Relaxed structures: PtPd3Te8

In PtPd3Te8, one Pd atom in 9 (site 2 of 2) was replaced by Fe or In. All runs used one cell of 36 atoms, in which the atoms and the lattice relaxed.

PtPd3Te8 (P-3m1), relaxed in r2SCAN:
{"group": "P-3m1", "cell": {"a": 4.061, "c": 21.249}, "sites": [["Pd", "1a", 0, 0, 0], ["Pd", "2c", 0, 0, 0.2483], ["Pt", "1b", 0, 0, 0.5], ["Te", "2d", "1/3", "2/3", 0.0648], ["Te", "2d", "1/3", "2/3", 0.312], ["Te", "2d", "1/3", "2/3", 0.5641], ["Te", "2d", "1/3", "2/3", 0.8169]]}

PtPd3Te8 (P-3m1), relaxed in r2SCAN+rVV10:
{"group": "P-3m1", "cell": {"a": 4.045, "c": 20.851}, "sites": [["Pd", "1a", 0, 0, 0], ["Pd", "2c", 0, 0, 0.2492], ["Pt", "1b", 0, 0, 0.5], ["Te", "2d", "1/3", "2/3", 0.0661], ["Te", "2d", "1/3", "2/3", 0.3142], ["Te", "2d", "1/3", "2/3", 0.5654], ["Te", "2d", "1/3", "2/3", 0.8172]]}

PtPd3Te8 (P-3m1), relaxed in HSE06:
{"group": "P-3m1", "cell": {"a": 4.047, "c": 20.864}, "sites": [["Pd", "1a", 0, 0, 0], ["Pd", "2c", 0, 0, 0.2483], ["Pt", "1b", 0, 0, 0.5], ["Te", "2d", "1/3", "2/3", 0.0649], ["Te", "2d", "1/3", "2/3", 0.3121], ["Te", "2d", "1/3", "2/3", 0.5645], ["Te", "2d", "1/3", "2/3", 0.817]]}

PtPd3Te8 (P-3m1), relaxed in HSE12:
{"group": "P-3m1", "cell": {"a": 4.04, "c": 20.933}, "sites": [["Pd", "1a", 0, 0, 0], ["Pd", "2c", 0, 0, 0.2479], ["Pt", "1b", 0, 0, 0.5], ["Te", "2d", "1/3", "2/3", 0.0645], ["Te", "2d", "1/3", "2/3", 0.3112], ["Te", "2d", "1/3", "2/3", 0.5641], ["Te", "2d", "1/3", "2/3", 0.817]]}

Fe substituting for Pd (site 2 of 2) in PtPd3Te8 (P-3m1), 1 in 9, relaxed in r2SCAN:
{"group": "P-31m", "cell": {"a": 7.001, "c": 21.272}, "sites": [["Fe", "1a", 0, 0, 0], ["Pd", "2c", "1/3", "2/3", 0], ["Pd", "2e", 0, 0, 0.2476], ["Pd", "4h", "1/3", "2/3", 0.2475], ["Pt", "1b", 0, 0, 0.5], ["Pt", "2d", "1/3", "2/3", 0.5], ["Te", "6k", 0, 0.3155, 0.0619], ["Te", "6k", 0, 0.3317, 0.8177], ["Te", "6k", 0, 0.3336, 0.5645], ["Te", "6k", 0, 0.3338, 0.3116]]}

Fe substituting for Pd (site 2 of 2) in PtPd3Te8 (P-3m1), 1 in 9, relaxed in PBEsol:
{"group": "P-31m", "cell": {"a": 6.956, "c": 20.456}, "sites": [["Fe", "1a", 0, 0, 0], ["Pd", "2c", "1/3", "2/3", 0], ["Pd", "2e", 0, 0, 0.2489], ["Pd", "4h", "1/3", "2/3", 0.249], ["Pt", "1b", 0, 0, 0.5], ["Pt", "2d", "1/3", "2/3", 0.5], ["Te", "6k", 0, 0.3142, 0.0635], ["Te", "6k", 0, 0.3327, 0.8182], ["Te", "6k", 0, 0.3338, 0.5668], ["Te", "6k", 0, 0.3338, 0.3148]]}

Fe substituting for Pd (site 2 of 2) in PtPd3Te8 (P-3m1), 1 in 9, relaxed in r2SCAN+rVV10:
{"group": "P-31m", "cell": {"a": 6.973, "c": 20.873}, "sites": [["Fe", "1a", 0, 0, 0], ["Pd", "2c", "1/3", "2/3", 0], ["Pd", "2e", 0, 0, 0.2486], ["Pd", "4h", "1/3", "2/3", 0.2485], ["Pt", "1b", 0, 0, 0.5], ["Pt", "2d", "1/3", "2/3", 0.5], ["Te", "6k", 0, 0.3154, 0.0632], ["Te", "6k", 0, 0.3318, 0.818], ["Te", "6k", 0, 0.3337, 0.5658], ["Te", "6k", 0, 0.3338, 0.3139]]}

Fe substituting for Pd (site 2 of 2) in PtPd3Te8 (P-3m1), 1 in 9, relaxed in HSE06:
{"group": "P-31m", "cell": {"a": 6.979, "c": 20.927}, "sites": [["Fe", "1a", 0, 0, 0], ["Pd", "2c", "1/3", "2/3", 0], ["Pd", "2e", 0, 0, 0.2472], ["Pd", "4h", "1/3", "2/3", 0.2468], ["Pt", "1b", 0, 0, 0.5], ["Pt", "2d", "1/3", "2/3", 0.5], ["Te", "6k", 0, 0.3197, 0.0624], ["Te", "6k", 0, 0.331, 0.8183], ["Te", "6k", 0, 0.3334, 0.3106], ["Te", "6k", 0, 0.3334, 0.5645]]}

Fe substituting for Pd (site 2 of 2) in PtPd3Te8 (P-3m1), 1 in 9, relaxed in HSE12:
{"group": "P-31m", "cell": {"a": 6.967, "c": 21.016}, "sites": [["Fe", "1a", 0, 0, 0], ["Pd", "2c", "1/3", "2/3", 0], ["Pd", "2e", 0, 0, 0.2468], ["Pd", "4h", "1/3", "2/3", 0.2463], ["Pt", "1b", 0, 0, 0.5], ["Pt", "2d", "1/3", "2/3", 0.5], ["Te", "6k", 0, 0.3225, 0.0624], ["Te", "6k", 0, 0.3308, 0.8182], ["Te", "6k", 0, 0.3331, 0.3097], ["Te", "6k", 0, 0.3333, 0.5641]]}

In substituting for Pd (site 2 of 2) in PtPd3Te8 (P-3m1), 1 in 9, relaxed in r2SCAN:
{"group": "P-31m", "cell": {"a": 7.061, "c": 21.485}, "sites": [["In", "1a", 0, 0, 0], ["Pd", "2c", "1/3", "2/3", 0], ["Pd", "2e", 0, 0, 0.2521], ["Pd", "4h", "1/3", "2/3", 0.2505], ["Pt", "1b", 0, 0, 0.5], ["Pt", "2d", "1/3", "2/3", 0.5], ["Te", "6k", 0, 0.3291, 0.813], ["Te", "6k", 0, 0.3333, 0.5629], ["Te", "6k", 0, 0.3338, 0.3133], ["Te", "6k", 0, 0.3577, 0.0698]]}

In substituting for Pd (site 2 of 2) in PtPd3Te8 (P-3m1), 1 in 9, relaxed in PBEsol:
{"group": "P-31m", "cell": {"a": 7.023, "c": 20.588}, "sites": [["In", "1a", 0, 0, 0], ["Pd", "2c", "1/3", "2/3", 0], ["Pd", "2e", 0, 0, 0.254], ["Pd", "4h", "1/3", "2/3", 0.2519], ["Pt", "1b", 0, 0, 0.5], ["Pt", "2d", "1/3", "2/3", 0.5], ["Te", "6k", 0, 0.3285, 0.8136], ["Te", "6k", 0, 0.3334, 0.5652], ["Te", "6k", 0, 0.3345, 0.3168], ["Te", "6k", 0, 0.3585, 0.0721]]}

In substituting for Pd (site 2 of 2) in PtPd3Te8 (P-3m1), 1 in 9, relaxed in r2SCAN+rVV10:
{"group": "P-31m", "cell": {"a": 7.034, "c": 21.055}, "sites": [["In", "1a", 0, 0, 0], ["Pd", "2c", "1/3", "2/3", 0], ["Pd", "2e", 0, 0, 0.2534], ["Pd", "4h", "1/3", "2/3", 0.2515], ["Pt", "1b", 0, 0, 0.5], ["Pt", "2d", "1/3", "2/3", 0.5], ["Te", "6k", 0, 0.3284, 0.8134], ["Te", "6k", 0, 0.3333, 0.5643], ["Te", "6k", 0, 0.3342, 0.3158], ["Te", "6k", 0, 0.3568, 0.0712]]}

In substituting for Pd (site 2 of 2) in PtPd3Te8 (P-3m1), 1 in 9, relaxed in HSE06:
{"group": "P-31m", "cell": {"a": 7.034, "c": 21.163}, "sites": [["In", "1a", 0, 0, 0], ["Pd", "2c", "1/3", "2/3", 0], ["Pd", "2e", 0, 0, 0.2527], ["Pd", "4h", "1/3", "2/3", 0.2506], ["Pt", "1b", 0, 0, 0.5], ["Pt", "2d", "1/3", "2/3", 0.5], ["Te", "6k", 0, 0.3282, 0.8127], ["Te", "6k", 0, 0.3332, 0.5631], ["Te", "6k", 0, 0.3339, 0.3135], ["Te", "6k", 0, 0.3587, 0.07]]}

In substituting for Pd (site 2 of 2) in PtPd3Te8 (P-3m1), 1 in 9, relaxed in HSE12:
{"group": "P-31m", "cell": {"a": 7.02, "c": 21.322}, "sites": [["In", "1a", 0, 0, 0], ["Pd", "2c", "1/3", "2/3", 0], ["Pd", "2e", 0, 0, 0.2526], ["Pd", "4h", "1/3", "2/3", 0.2504], ["Pt", "1b", 0, 0, 0.5], ["Pt", "2d", "1/3", "2/3", 0.5], ["Te", "6k", 0, 0.3283, 0.812], ["Te", "6k", 0, 0.3331, 0.5625], ["Te", "6k", 0, 0.3339, 0.3127], ["Te", "6k", 0, 0.359, 0.0691]]}
